Relaxed structures: Mn3P2

One point defect at a time was put into Mn3P2: P vacancy (7-fold site); Mn vacancy (11-fold site); P-on-Mn antisite (12-fold site). The perfect cell has 30 atoms. Its lattice was held, and the atoms relaxed.

Mn3P2 (C2/m), spin-polarized, relaxed in PBE:
{"group": "C2/m", "cell": {"a": 12.066, "b": 3.245, "c": 8.337, "beta": 132.88}, "sites": [["Mn", "2a", 0, 0, 0], ["Mn", "2d", 0, 0.5, 0.5], ["Mn", "4i", 0.1173, 0.5, 0.9131], ["Mn", "4i", 0.1995, 0.5, 0.3222], ["P", "4i", 0.059, 0, 0.3387], ["P", "4i", 0.2489, 0.5, 0.817]]}

A neutral P vacancy (7-fold site) in Mn3P2 (C2/m), 30-atom cell, spin-polarized, relaxed in PBE:
29
Lattice="6.0316 -4.867 -0.1189 -6.0316 -4.867 0.1189 -0.4805 4.867 -6.1007" pbc="T T T"
Mn -0.509 -1.566 -6.072
Mn -0.509 1.566 -6.072
Mn -6.365 0 -5.94
Mn 3.642 -1.588 -5.685
Mn -2.389 -3.279 -5.566
Mn -2.59 0 -5.494
P 1.536 -1.666 -5
P 1.536 1.666 -5
P -1.576 -4.867 -4.066
Mn 0.074 -3.206 -4.131
Mn 0.182 0 -4.098
Mn -5.958 -1.661 -4.012
P -1.679 -1.575 -3.994
P -1.679 1.575 -3.994
Mn 2.924 -1.566 -3.153
Mn 2.561 -4.867 -3.149
Mn -3.108 -3.301 -3.034
P 1.166 -6.509 -2.097
P 1.166 -3.225 -2.097
Mn 5.45 -3.238 -2.06
Mn -0.604 -4.867 -1.987
P 1.264 0 -2.05
Mn -0.582 -1.629 -1.942
P 4.045 -4.867 -1.247
P -2.023 -6.485 -1.046
P -2.023 -3.249 -1.046
Mn 1.913 -4.867 -0.553
Mn 1.86 -1.689 -0.618
Mn -4.172 -3.178 -0.5

A neutral Mn vacancy (11-fold site) in Mn3P2 (C2/m), 30-atom cell, spin-polarized, relaxed in PBE:
29
Lattice="6.0316 -4.867 -0.1189 -6.0316 -4.867 0.1189 -0.4805 4.867 -6.1007" pbc="T T T"
Mn -2.387 -3.226 -5.564
Mn 3.622 -1.622 -5.624
Mn -2.387 -0.018 -5.564
P 1.49 -1.622 -5.068
P 1.544 1.603 -4.99
P -4.488 0.02 -4.871
Mn 0.105 -3.213 -4.133
Mn 0.105 -0.032 -4.133
P -1.64 -4.89 -3.995
Mn -5.882 -1.622 -4.005
P -1.669 -1.622 -3.981
P -1.64 1.645 -3.995
Mn 2.564 -1.622 -3.095
Mn -3.106 -3.288 -3.007
Mn -3.106 0.043 -3.007
P 1.165 -6.489 -2.1
P 1.156 -3.253 -2.083
P 1.156 0.008 -2.083
Mn 5.419 -3.304 -2.044
Mn -0.613 -4.807 -1.925
P -2.007 -6.489 -1.163
P 4.041 -4.902 -1.174
P -1.99 -3.21 -1.055
Mn 1.886 -4.854 -0.606
Mn -4.145 -3.258 -0.487
Mn 1.943 -1.622 -0.537
Mn -0.035 -6.489 -0.014
Mn 0.01 -3.207 -0.02
Mn 0.01 -0.038 -0.02
